Relaxed structures: Ca2SnGe

The amount of In in Ca2SnGe was varied, by putting it in place of one Sn atom in cells of 32 and 16 atoms. In each cell the atoms and the lattice relaxed.

Ca2SnGe (Amm2), relaxed in r2SCAN (VASP):
{"group": "Amm2", "cell": {"a": 4.188, "b": 4.716, "c": 11.176}, "sites": [["Ca", "2a", 0, 0, 0.8669], ["Ca", "2b", 0.5, 0, 0.1389], ["Ge", "2b", 0.5, 0, 0.4168], ["Sn", "2a", 0, 0, 0.5774]]}

Ca2SnGe (Amm2), relaxed in PBEsol (VASP):
{"group": "Amm2", "cell": {"a": 4.147, "b": 4.641, "c": 11.121}, "sites": [["Ca", "2a", 0, 0, 0.8659], ["Ca", "2b", 0.5, 0, 0.1399], ["Ge", "2b", 0.5, 0, 0.4163], ["Sn", "2a", 0, 0, 0.5779]]}

In substituting for Sn in Ca2SnGe (Amm2), 12.5% In, relaxed in r2SCAN (VASP):
{"group": "Cmm2", "cell": {"a": 9.429, "b": 16.805, "c": 11.162}, "sites": [["Ca", "2a", 0, 0, 0.8665], ["Ca", "2b", 0, 0.5, 0.867], ["Ca", "4c", 0.25, 0.25, 0.3666], ["Ca", "4d", 0.2484, 0, 0.3669], ["Ca", "4e", 0, 0.1256, 0.1396], ["Ca", "4e", 0, 0.2501, 0.8672], ["Ca", "4e", 0, 0.3751, 0.1384], ["Ca", "8f", 0.2488, 0.1252, 0.6387], ["Ge", "4e", 0, 0.125, 0.4175], ["Ge", "4e", 0, 0.3759, 0.4175], ["Ge", "8f", 0.25, 0.3747, 0.9171], ["In", "2a", 0, 0, 0.5783], ["Sn", "2b", 0, 0.5, 0.5765], ["Sn", "4c", 0.25, 0.25, 0.0774], ["Sn", "4d", 0.2496, 0, 0.077], ["Sn", "4e", 0, 0.2505, 0.5762]]}

In substituting for Sn in Ca2SnGe (Amm2), 12.5% In, relaxed in PBEsol (VASP):
{"group": "Cmm2", "cell": {"a": 9.267, "b": 16.632, "c": 11.134}, "sites": [["Ca", "2a", 0, 0, 0.8652], ["Ca", "2b", 0, 0.5, 0.8654], ["Ca", "4c", 0.25, 0.25, 0.3659], ["Ca", "4d", 0.2491, 0, 0.3656], ["Ca", "4e", 0, 0.1255, 0.1413], ["Ca", "4e", 0, 0.2502, 0.8658], ["Ca", "4e", 0, 0.3751, 0.1401], ["Ca", "8f", 0.2492, 0.1254, 0.6396], ["Ge", "4e", 0, 0.1248, 0.4172], ["Ge", "4e", 0, 0.3758, 0.4167], ["Ge", "8f", 0.2499, 0.1253, 0.9166], ["In", "2a", 0, 0, 0.5784], ["Sn", "2b", 0, 0.5, 0.577], ["Sn", "4c", 0.25, 0.25, 0.0779], ["Sn", "4d", 0.2496, 0, 0.0773], ["Sn", "4e", 0, 0.2505, 0.5769]]}

In substituting for Sn in Ca2SnGe (Amm2), 25% In, relaxed in r2SCAN (VASP):
16
Lattice="4.2169 -2.3506 5.5874 -4.2169 2.3506 5.5874 0.0009 -9.4006 0" pbc="T T T"
Sn 0.009 -7.054 0.846
Sn -0.008 -2.347 0.846
Ca 0.003 -7.064 4.099
Ca -0.002 -2.337 4.099
Ge 2.104 -9.397 4.672
Ge -2.088 -4.702 4.671
Ge 2.089 -4.699 4.671
Ge -2.103 -0.004 4.672
Sn 0 -4.7 6.441
In 0 0 6.459
Ca -2.103 -7.061 7.148
Ca 2.116 -7.062 7.133
Ca -2.115 -2.339 7.133
Ca 2.103 -2.339 7.148
Ca 0 -4.7 9.682
Ca 0 0 9.676

In substituting for Sn in Ca2SnGe (Amm2), 25% In, relaxed in PBEsol (VASP):
16
Lattice="4.175 -2.3091 5.5731 -4.175 2.3091 5.5731 0.0009 -9.2347 0" pbc="T T T"
Sn 0.008 -6.93 0.851
Sn -0.007 -2.305 0.851
Ca 0.004 -6.931 4.071
Ca -0.003 -2.303 4.071
Ge 2.079 -9.234 4.658
Ge -2.07 -4.618 4.65
Ge 2.07 -4.617 4.65
Ge -2.078 -0.001 4.658
Sn 0 -4.617 6.431
In 0 0 6.444
Ca -2.086 -6.933 7.143
Ca 2.099 -6.933 7.13
Ca -2.098 -2.301 7.13
Ca 2.087 -2.302 7.143
Ca 0 -4.617 9.645
Ca 0 0 9.643
